Relaxed structures: La7Ni16

In La7Ni16, one Ni atom in 32 (6-fold site) was replaced by Co, Pd or Pt. All runs used one cell of 46 atoms, in which the atoms and the lattice relaxed.

La7Ni16 (Fmm2), relaxed in r2SCAN:
{"group": "Fmm2", "cell": {"a": 10.277, "b": 10.286, "c": 14.367}, "sites": [["La", "4a", 0, 0, 0.0002], ["La", "8b", 0.25, 0.25, 0.25], ["La", "8c", 0, 0.1964, 0.6028], ["La", "8d", 0.1965, 0, 0.397], ["Ni", "8c", 0, 0.1181, 0.8149], ["Ni", "8c", 0, 0.1383, 0.3016], ["Ni", "8d", 0.1183, 0, 0.1853], ["Ni", "8d", 0.1381, 0, 0.6984], ["Ni", "16e", 0.1254, 0.243, 0.9345], ["Ni", "16e", 0.2431, 0.1253, 0.0655]]}

La7Ni16 (Fmm2), relaxed in PBEsol:
{"group": "Fmm2", "cell": {"a": 10.178, "b": 10.184, "c": 14.237}, "sites": [["La", "4a", 0, 0, 0.0001], ["La", "8b", 0.25, 0.25, 0.25], ["La", "8c", 0, 0.1981, 0.6036], ["La", "8d", 0.1981, 0, 0.3963], ["Ni", "8c", 0, 0.1186, 0.8149], ["Ni", "8c", 0, 0.1376, 0.302], ["Ni", "8d", 0.1187, 0, 0.1852], ["Ni", "8d", 0.1374, 0, 0.6981], ["Ni", "16e", 0.1255, 0.2433, 0.9347], ["Ni", "16e", 0.2434, 0.1254, 0.0653]]}

La7Ni16 (Fmm2), relaxed in r2SCAN+rVV10:
{"group": "Fmm2", "cell": {"a": 10.22, "b": 10.228, "c": 14.31}, "sites": [["La", "4a", 0, 0, 0.0001], ["La", "8b", 0.25, 0.25, 0.25], ["La", "8c", 0, 0.1975, 0.6033], ["La", "8d", 0.1975, 0, 0.3965], ["Ni", "8c", 0, 0.1182, 0.815], ["Ni", "8c", 0, 0.1378, 0.3019], ["Ni", "8d", 0.1184, 0, 0.1851], ["Ni", "8d", 0.1376, 0, 0.6982], ["Ni", "16e", 0.1253, 0.2433, 0.9346], ["Ni", "16e", 0.2434, 0.1253, 0.0654]]}

La7Ni16 (Fmm2), relaxed in HSE06:
{"group": "Fmm2", "cell": {"a": 10.324, "b": 10.335, "c": 14.3}, "sites": [["La", "4a", 0, 0, 0.0002], ["La", "8b", 0.25, 0.25, 0.25], ["La", "8c", 0, 0.1894, 0.5998], ["La", "8d", 0.1894, 0, 0.4], ["Ni", "8c", 0, 0.1184, 0.8143], ["Ni", "8c", 0, 0.1393, 0.3013], ["Ni", "8d", 0.1186, 0, 0.1859], ["Ni", "8d", 0.1391, 0, 0.6987], ["Ni", "16e", 0.1259, 0.2425, 0.9341], ["Ni", "16e", 0.2426, 0.1258, 0.0658]]}

Co substituting for Ni (6-fold site) in La7Ni16 (Fmm2), 1 in 32, relaxed in r2SCAN:
46
Lattice="-3.6368 3.6368 7.175 3.639 -3.639 7.1772 7.2619 7.2619 0" pbc="T T T"
La 0.001 -0.001 0.007
La 2.196 2.185 1.492
La 5.077 5.066 1.492
Co 0.854 -0.854 2.636
Ni -0.852 0.852 2.643
Ni 4.638 2.624 2.843
Ni 2.623 4.639 2.845
La 3.641 0.005 3.596
La -0.01 3.625 3.586
La 7.257 3.621 3.596
La 3.637 7.272 3.586
Ni 1.002 0.987 4.319
Ni 6.275 6.26 4.319
Ni 2.77 2.775 4.518
Ni 4.486 4.492 4.518
La 1.444 -1.444 5.669
La -1.432 1.432 5.701
La 5.849 1.413 5.711
La 1.43 5.832 5.694
Ni 4.496 -0.961 6.242
Ni 2.774 0.955 6.242
Ni 0.956 2.776 6.233
Ni 8.223 2.766 6.242
Ni -0.954 4.493 6.233
Ni 6.307 4.488 6.242
Ni 4.486 6.306 6.233
Ni 2.769 8.216 6.233
La 3.637 3.625 7.173
Ni 2.772 -0.955 8.112
Ni 4.489 0.949 8.119
Ni -0.964 2.789 8.13
Ni 6.313 2.773 8.119
Ni 0.96 4.485 8.11
Ni 8.217 4.49 8.112
Ni 2.777 6.302 8.11
Ni 4.473 8.226 8.13
La 1.423 1.43 8.657
La 5.832 5.839 8.657
Ni 4.492 2.77 9.833
Ni 2.775 4.487 9.831
Ni 1.003 -1.003 10.021
Ni -1.022 1.022 10.031
Ni 2.632 2.625 11.508
Ni 4.637 4.63 11.508
Ni 0.86 0.857 11.695
Ni 6.405 6.402 11.695

Co substituting for Ni (6-fold site) in La7Ni16 (Fmm2), 1 in 32, relaxed in PBEsol:
46
Lattice="-3.6015 3.6015 7.1128 3.6015 -3.6015 7.1128 7.1907 7.1907 0" pbc="T T T"
La 0.001 -0.001 0.009
La 2.16 2.151 1.49
La 5.039 5.031 1.49
Co 0.847 -0.847 2.612
Ni -0.849 0.849 2.623
Ni 4.586 2.605 2.812
Ni 2.603 4.587 2.815
La 3.602 0.003 3.562
La -0.008 3.591 3.555
La 7.187 3.589 3.562
La 3.599 7.199 3.555
Ni 0.986 0.974 4.287
Ni 6.217 6.204 4.287
Ni 2.74 2.745 4.478
Ni 4.446 4.451 4.478
La 1.443 -1.443 5.61
La -1.433 1.433 5.638
La 5.775 1.416 5.646
La 1.427 5.764 5.635
Ni 4.452 -0.947 6.188
Ni 2.745 0.943 6.188
Ni 0.943 2.747 6.181
Ni 8.138 2.738 6.188
Ni 6.248 4.446 6.188
Ni -0.943 4.451 6.182
Ni 4.444 6.248 6.181
Ni 2.74 8.133 6.182
La 3.599 3.591 7.111
Ni 2.741 -0.941 8.038
Ni 4.446 0.938 8.045
Ni 6.253 2.745 8.045
Ni 0.945 4.444 8.038
Ni 8.132 4.449 8.038
Ni 2.746 6.245 8.038
Ni -0.95 2.757 8.054
Ni 4.433 8.141 8.054
La 1.421 1.429 8.591
La 5.762 5.769 8.591
Ni 4.449 2.741 9.746
Ni 2.743 4.448 9.744
Ni 0.987 -0.987 9.928
Ni -1.006 1.006 9.936
Ni 2.609 2.606 11.411
Ni 4.584 4.582 11.411
Ni 0.852 0.853 11.593
Ni 6.337 6.338 11.593

Co substituting for Ni (6-fold site) in La7Ni16 (Fmm2), 1 in 32, relaxed in r2SCAN+rVV10:
46
Lattice="-3.6168 3.6168 7.1476 3.6174 -3.6174 7.1482 7.222 7.222 0" pbc="T T T"
La 0.001 -0.001 0.009
La 2.176 2.167 1.492
La 5.055 5.046 1.492
Co 0.85 -0.85 2.625
Ni -0.85 0.85 2.634
Ni 4.608 2.614 2.828
Ni 2.612 4.61 2.831
La 3.619 0.004 3.58
La -0.009 3.606 3.572
La 7.218 3.603 3.58
La 3.616 7.231 3.572
Ni 0.993 0.98 4.306
Ni 6.242 6.229 4.306
Ni 2.754 2.76 4.502
Ni 4.462 4.468 4.502
La 1.444 -1.444 5.641
La -1.432 1.432 5.672
La 5.806 1.416 5.679
La 1.428 5.794 5.667
Ni 4.472 -0.953 6.219
Ni 2.756 0.948 6.218
Ni 8.175 2.75 6.219
Ni 0.948 2.759 6.211
Ni -0.948 4.471 6.211
Ni 6.274 4.466 6.218
Ni 4.463 6.274 6.211
Ni 2.751 8.17 6.211
La 3.615 3.607 7.146
Ni 2.753 -0.947 8.078
Ni 4.466 0.943 8.085
Ni -0.956 2.771 8.095
Ni 6.279 2.756 8.085
Ni 0.951 4.464 8.077
Ni 8.169 4.469 8.078
Ni 2.758 6.271 8.077
Ni 4.451 8.178 8.095
La 1.422 1.43 8.629
La 5.792 5.8 8.629
Ni 4.467 2.755 9.793
Ni 2.758 4.464 9.791
Ni 0.993 -0.993 9.978
Ni -1.011 1.011 9.987
Ni 2.619 2.616 11.465
Ni 4.606 4.603 11.465
Ni 0.855 0.854 11.651
Ni 6.368 6.367 11.651

Co substituting for Ni (6-fold site) in La7Ni16 (Fmm2), 1 in 32, relaxed in HSE06:
46
Lattice="-3.6572 3.6572 7.1396 3.6515 -3.6515 7.1338 7.2975 7.2975 0" pbc="T T T"
La -0.004 0.004 0.026
La 2.257 2.242 1.446
La 5.055 5.04 1.446
Co 0.855 -0.855 2.634
Ni -0.864 0.864 2.637
Ni 4.669 2.629 2.832
Ni 2.63 4.667 2.833
La 3.657 0.003 3.574
La -0.009 3.643 3.566
La 7.294 3.641 3.574
La 3.655 7.306 3.566
Ni 1.007 1.009 4.287
Ni 6.288 6.291 4.287
Ni 2.779 2.788 4.486
Ni 4.509 4.518 4.486
La 1.385 -1.385 5.659
La -1.409 1.409 5.712
La 5.927 1.37 5.714
La 1.386 5.911 5.706
Ni 4.508 -0.962 6.199
Ni 2.793 0.962 6.201
Ni 0.957 2.796 6.195
Ni 8.26 2.79 6.199
Ni -0.957 4.511 6.199
Ni 6.335 4.505 6.201
Ni 4.501 6.341 6.195
Ni 2.787 8.255 6.199
La 3.653 3.644 7.131
Ni 2.785 -0.95 8.066
Ni 4.502 0.955 8.075
Ni -0.976 2.81 8.101
Ni 6.342 2.795 8.075
Ni 0.961 4.501 8.072
Ni 8.248 4.513 8.066
Ni 2.796 6.336 8.072
Ni 4.487 8.273 8.101
La 1.374 1.394 8.568
La 5.903 5.923 8.568
Ni 4.512 2.786 9.783
Ni 2.785 4.513 9.783
Ni 1.006 -1.006 9.965
Ni -1.04 1.04 9.986
Ni 2.632 2.633 11.439
Ni 4.664 4.665 11.439
Ni 0.864 0.864 11.627
Ni 6.433 6.434 11.627

Pd substituting for Ni (6-fold site) in La7Ni16 (Fmm2), 1 in 32, relaxed in r2SCAN:
46
Lattice="-3.6656 3.6656 7.2287 3.6343 -3.6343 7.197 7.2708 7.2708 0" pbc="T T T"
La 2.202 2.201 1.504
La 5.07 5.069 1.504
Pd 0.85 -0.85 2.662
Ni -0.939 0.939 2.72
Ni 4.647 2.624 2.864
Ni 2.625 4.646 2.864
Ni 0.983 1.085 4.409
Ni 6.186 6.287 4.409
Ni 2.78 2.78 4.538
Ni 4.49 4.49 4.538
La 1.38 -1.38 5.748
La 5.841 1.43 5.742
La -1.477 1.477 5.711
La 1.4 5.871 5.769
Ni 4.492 -0.956 6.264
Ni 2.79 0.968 6.254
Ni 0.955 2.82 6.268
Ni 8.226 2.778 6.264
Ni -0.98 4.527 6.286
Ni 6.303 4.481 6.254
Ni 4.451 6.316 6.268
Ni 2.743 8.25 6.286
La 3.62 3.651 7.204
Ni 2.772 -0.946 8.147
Ni -0.926 2.782 8.105
Ni 8.217 4.499 8.147
Ni 4.489 8.197 8.105
Ni 4.486 0.964 8.154
Ni 6.307 2.784 8.154
Ni 0.937 4.518 8.178
Ni 2.752 6.334 8.178
La 1.422 1.447 8.67
La 5.824 5.849 8.67
Ni 4.478 2.793 9.879
Ni 2.756 4.514 9.891
Ni -0.959 0.959 10.033
Ni 0.959 -0.959 10.058
La 3.625 0.044 10.813
La 0.007 3.643 10.833
La 7.227 3.646 10.813
La 3.628 7.264 10.833
Ni 2.619 2.665 11.573
Ni 4.606 4.652 11.573
Ni 0.845 0.888 11.75
Ni 6.382 6.426 11.75
La -0.051 0.051 14.371

Pd substituting for Ni (6-fold site) in La7Ni16 (Fmm2), 1 in 32, relaxed in PBEsol:
46
Lattice="-3.6258 3.6258 7.1599 3.6003 -3.6003 7.1341 7.2014 7.2014 0" pbc="T T T"
La 2.172 2.168 1.494
La 5.033 5.029 1.494
Pd 0.845 -0.845 2.638
Ni -0.927 0.927 2.693
Ni 4.598 2.604 2.833
Ni 2.606 4.595 2.832
Ni 0.97 1.063 4.371
Ni 6.139 6.231 4.371
Ni 2.751 2.751 4.497
Ni 4.451 4.45 4.497
La 1.383 -1.383 5.688
La 5.776 1.425 5.677
La -1.47 1.47 5.653
La 1.408 5.793 5.694
Ni 4.452 -0.944 6.209
Ni 2.762 0.955 6.203
Ni 8.145 2.75 6.209
Ni 0.946 2.788 6.213
Ni 6.246 4.44 6.203
Ni -0.961 4.482 6.226
Ni 4.414 6.255 6.213
Ni 2.72 8.163 6.226
La 3.589 3.612 7.142
Ni -0.913 2.751 8.031
Ni 4.451 8.114 8.031
Ni 2.745 -0.935 8.072
Ni 4.448 0.949 8.078
Ni 6.252 2.753 8.078
Ni 0.929 4.474 8.097
Ni 8.137 4.456 8.072
Ni 2.727 6.273 8.097
La 1.425 1.445 8.607
La 5.757 5.777 8.607
Ni 4.442 2.759 9.79
Ni 2.731 4.47 9.799
Ni -0.947 0.947 9.939
Ni 0.948 -0.948 9.96
La 3.591 0.033 10.714
La 0.007 3.609 10.734
La 7.168 3.611 10.714
La 3.593 7.195 10.734
Ni 2.602 2.638 11.471
Ni 4.564 4.599 11.471
Ni 0.843 0.878 11.644
Ni 6.323 6.358 11.644
La -0.044 0.044 14.245

Pd substituting for Ni (6-fold site) in La7Ni16 (Fmm2), 1 in 32, relaxed in r2SCAN+rVV10:
46
Lattice="-3.6444 3.6444 7.1987 3.6147 -3.6147 7.1686 7.2303 7.2303 0" pbc="T T T"
La 2.183 2.181 1.503
La 5.05 5.048 1.503
Pd 0.846 -0.846 2.649
Ni -0.933 0.933 2.707
Ni 4.618 2.613 2.85
Ni 2.615 4.616 2.85
Ni 0.973 1.073 4.395
Ni 6.157 6.258 4.395
Ni 2.764 2.764 4.521
Ni 4.467 4.466 4.521
La 1.382 -1.382 5.718
La 5.803 1.427 5.712
La -1.476 1.476 5.683
La 1.402 5.828 5.736
Ni 4.47 -0.949 6.24
Ni 2.772 0.961 6.232
Ni 0.949 2.801 6.245
Ni 8.179 2.76 6.24
Ni 6.27 4.458 6.232
Ni 4.429 6.281 6.245
Ni -0.971 4.504 6.261
Ni 2.726 8.202 6.261
La 3.601 3.629 7.176
Ni 2.755 -0.94 8.113
Ni 4.465 0.955 8.12
Ni -0.919 2.762 8.071
Ni 6.275 2.765 8.12
Ni 0.93 4.495 8.142
Ni 8.17 4.475 8.113
Ni 2.735 6.3 8.142
Ni 4.468 8.15 8.071
La 1.423 1.446 8.642
La 5.785 5.807 8.642
Ni 4.455 2.775 9.838
Ni 2.742 4.489 9.849
Ni 0.952 -0.952 10.014
Ni -0.953 0.953 9.989
La 3.605 0.041 10.769
La 0.008 3.624 10.789
La 7.19 3.625 10.769
La 3.607 7.223 10.789
Ni 2.609 2.652 11.528
Ni 4.579 4.621 11.528
Ni 0.841 0.884 11.703
Ni 6.347 6.389 11.703
La -0.049 0.049 14.314

Pd substituting for Ni (6-fold site) in La7Ni16 (Fmm2), 1 in 32, relaxed in HSE06:
46
Lattice="-3.6827 3.6827 7.2048 3.6504 -3.6504 7.1723 7.2974 7.2974 0" pbc="T T T"
La 2.258 2.252 1.461
La 5.046 5.039 1.461
Pd 0.852 -0.852 2.657
Ni -0.946 0.946 2.723
Ni 4.671 2.626 2.854
Ni 2.631 4.667 2.852
Ni 0.989 1.094 4.39
Ni 6.203 6.309 4.39
Ni 2.789 2.786 4.512
Ni 4.511 4.509 4.512
La -1.432 1.432 5.736
La 1.332 -1.332 5.771
La 5.916 1.381 5.775
La 1.347 5.95 5.801
Ni 4.506 -0.962 6.24
Ni 2.809 0.97 6.227
Ni 0.959 2.842 6.243
Ni 8.26 2.792 6.24
Ni 6.327 4.489 6.227
Ni 4.455 6.338 6.243
Ni -0.984 4.539 6.261
Ni 2.759 8.282 6.261
La 3.631 3.667 7.172
Ni 2.787 -0.95 8.123
Ni 4.496 0.965 8.132
Ni -0.933 2.801 8.087
Ni 6.333 2.802 8.132
Ni 8.247 4.511 8.123
Ni 4.496 8.231 8.087
Ni 0.938 4.529 8.157
Ni 2.768 6.359 8.157
La 1.374 1.403 8.594
La 5.895 5.923 8.594
Ni 4.497 2.8 9.853
Ni 2.764 4.534 9.866
Ni 0.965 -0.965 10.02
Ni -0.974 0.974 10.001
La 3.64 0.044 10.774
La 0.011 3.656 10.8
La 7.254 3.658 10.774
La 3.641 7.286 10.8
Ni 2.623 2.671 11.535
Ni 4.627 4.674 11.535
Ni 0.854 0.893 11.701
Ni 6.405 6.443 11.701
La -0.056 0.056 14.308

Pt substituting for Ni (6-fold site) in La7Ni16 (Fmm2), 1 in 32, relaxed in r2SCAN:
46
Lattice="-3.6616 3.6616 7.2258 3.6425 -3.6425 7.2064 7.265 7.265 0" pbc="T T T"
La 2.192 2.182 1.514
La 5.083 5.073 1.514
Pt 0.85 -0.85 2.659
Ni -0.928 0.928 2.703
Ni 4.643 2.622 2.862
Ni 2.623 4.642 2.862
Ni 0.994 1.072 4.402
Ni 6.193 6.271 4.402
Ni 2.776 2.78 4.542
Ni 4.485 4.489 4.542
La 1.393 -1.393 5.741
La -1.467 1.467 5.712
La 5.856 1.409 5.77
La 1.407 5.858 5.769
Ni 4.501 -0.964 6.274
Ni 2.79 0.963 6.262
Ni 0.952 2.807 6.27
Ni 8.229 2.764 6.274
Ni -0.974 4.525 6.281
Ni 6.302 4.475 6.262
Ni 4.458 6.313 6.27
Ni 2.74 8.239 6.281
La 3.626 3.639 7.204
Ni -0.93 2.789 8.115
Ni 4.476 8.195 8.115
Ni 2.774 -0.953 8.152
Ni 4.489 0.952 8.165
Ni 6.313 2.776 8.165
Ni 0.944 4.509 8.175
Ni 8.218 4.491 8.152
Ni 2.756 6.321 8.175
La 1.426 1.44 8.676
La 5.825 5.839 8.676
Ni 4.484 2.781 9.884
Ni 2.764 4.501 9.89
Ni 0.968 -0.968 10.063
Ni -0.966 0.966 10.051
La 3.626 0.031 10.821
La 0.029 3.648 10.843
La 7.234 3.639 10.821
La 3.617 7.236 10.843
Ni 2.634 2.655 11.58
Ni 4.61 4.631 11.58
Ni 0.858 0.881 11.748
Ni 6.384 6.407 11.748
La -0.041 0.041 14.352

Pt substituting for Ni (6-fold site) in La7Ni16 (Fmm2), 1 in 32, relaxed in PBEsol:
46
Lattice="-3.6231 3.6231 7.1584 3.6065 -3.6065 7.1415 7.198 7.198 0" pbc="T T T"
La 2.163 2.152 1.503
La 5.046 5.035 1.503
Pt 0.845 -0.845 2.635
Ni -0.921 0.921 2.679
Ni 4.594 2.604 2.831
Ni 2.606 4.592 2.83
Ni 0.98 1.054 4.365
Ni 6.144 6.218 4.365
Ni 2.749 2.752 4.501
Ni 4.446 4.449 4.501
La 1.393 -1.393 5.681
La 5.788 1.41 5.699
La -1.465 1.465 5.651
La 1.414 5.784 5.695
Ni 4.459 -0.95 6.218
Ni 2.763 0.952 6.21
Ni 8.148 2.739 6.218
Ni 0.944 2.778 6.215
Ni 6.246 4.435 6.21
Ni -0.956 4.481 6.222
Ni 4.42 6.254 6.215
Ni 2.717 8.155 6.222
La 3.595 3.603 7.143
Ni -0.916 2.758 8.038
Ni 4.44 8.114 8.038
Ni 2.746 -0.939 8.076
Ni 4.451 0.94 8.087
Ni 6.258 2.747 8.087
Ni 0.935 4.467 8.096
Ni 8.137 4.452 8.076
Ni 2.731 6.263 8.096
La 1.428 1.44 8.612
La 5.758 5.77 8.612
Ni 4.448 2.75 9.794
Ni 2.737 4.461 9.799
Ni 0.954 -0.954 9.965
Ni -0.953 0.953 9.957
La 3.593 0.026 10.721
La 0.026 3.614 10.743
La 7.172 3.605 10.721
La 3.584 7.172 10.743
Ni 2.615 2.631 11.478
Ni 4.567 4.583 11.478
Ni 0.854 0.872 11.644
Ni 6.326 6.344 11.644
La -0.039 0.039 14.229

Pt substituting for Ni (6-fold site) in La7Ni16 (Fmm2), 1 in 32, relaxed in r2SCAN+rVV10:
46
Lattice="-3.6411 3.6411 7.1968 3.6222 -3.6222 7.1777 7.225 7.225 0" pbc="T T T"
La 2.173 2.163 1.513
La 5.062 5.052 1.513
Pt 0.846 -0.846 2.646
Ni -0.925 0.925 2.692
Ni 4.614 2.611 2.847
Ni 2.613 4.612 2.848
Ni 0.983 1.061 4.388
Ni 6.164 6.242 4.388
Ni 2.76 2.764 4.525
Ni 4.461 4.465 4.525
La 1.393 -1.393 5.712
La 5.816 1.409 5.739
La -1.468 1.468 5.683
La 1.409 5.816 5.737
Ni 2.772 0.956 6.239
Ni 0.946 2.789 6.247
Ni 6.269 4.453 6.239
Ni 4.436 6.279 6.247
Ni 4.478 -0.956 6.25
Ni 8.181 2.747 6.25
Ni -0.966 4.502 6.257
Ni 2.723 8.191 6.257
La 3.607 3.618 7.177
Ni 2.757 -0.945 8.118
Ni 4.468 0.944 8.131
Ni -0.923 2.769 8.08
Ni 6.281 2.757 8.131
Ni 0.937 4.487 8.14
Ni 8.17 4.468 8.118
Ni 2.738 6.288 8.14
Ni 4.456 8.148 8.08
La 1.426 1.44 8.649
La 5.785 5.799 8.649
Ni 4.461 2.764 9.843
Ni 2.748 4.477 9.848
Ni 0.959 -0.959 10.02
Ni -0.959 0.959 10.008
La 3.607 0.03 10.777
La 0.029 3.629 10.8
La 7.195 3.618 10.777
La 3.596 7.196 10.8
Ni 2.623 2.643 11.536
Ni 4.582 4.602 11.536
Ni 0.853 0.877 11.702
Ni 6.348 6.372 11.702
La -0.041 0.041 14.294

Pt substituting for Ni (6-fold site) in La7Ni16 (Fmm2), 1 in 32, relaxed in HSE06:
46
Lattice="-3.6791 3.6791 7.1978 3.6586 -3.6586 7.1773 7.2913 7.2913 0" pbc="T T T"
La 2.247 2.231 1.472
La 5.06 5.045 1.472
Pt 0.853 -0.853 2.654
Ni -0.932 0.932 2.701
Ni 2.628 4.663 2.847
Ni 4.667 2.624 2.851
Ni 0.998 1.083 4.374
Ni 6.209 6.293 4.374
Ni 2.782 2.789 4.514
Ni 4.503 4.509 4.514
La -1.419 1.419 5.736
La 1.348 -1.348 5.753
La 5.932 1.359 5.798
La 1.356 5.935 5.797
Ni 4.513 -0.971 6.247
Ni 2.807 0.965 6.232
Ni 0.955 2.828 6.241
Ni 8.262 2.778 6.247
Ni 6.327 4.484 6.232
Ni 4.463 6.337 6.241
Ni -0.978 4.536 6.253
Ni 2.755 8.27 6.253
La 3.638 3.653 7.164
Ni 2.788 -0.955 8.122
Ni 4.498 0.952 8.137
Ni -0.939 2.808 8.094
Ni 6.339 2.793 8.137
Ni 0.946 4.519 8.149
Ni 8.247 4.504 8.122
Ni 2.772 6.345 8.149
Ni 4.483 8.23 8.094
La 1.378 1.397 8.596
La 5.894 5.913 8.596
Ni 4.503 2.788 9.851
Ni 2.771 4.521 9.859
Ni 0.975 -0.975 10.022
Ni -0.982 0.982 10.013
La 3.639 0.032 10.776
La 0.031 3.663 10.804
La 7.26 3.652 10.776
La 3.628 7.26 10.804
Ni 2.637 2.661 11.535
Ni 4.631 4.654 11.535
Ni 0.866 0.884 11.695
Ni 6.407 6.425 11.695
La -0.045 0.045 14.288
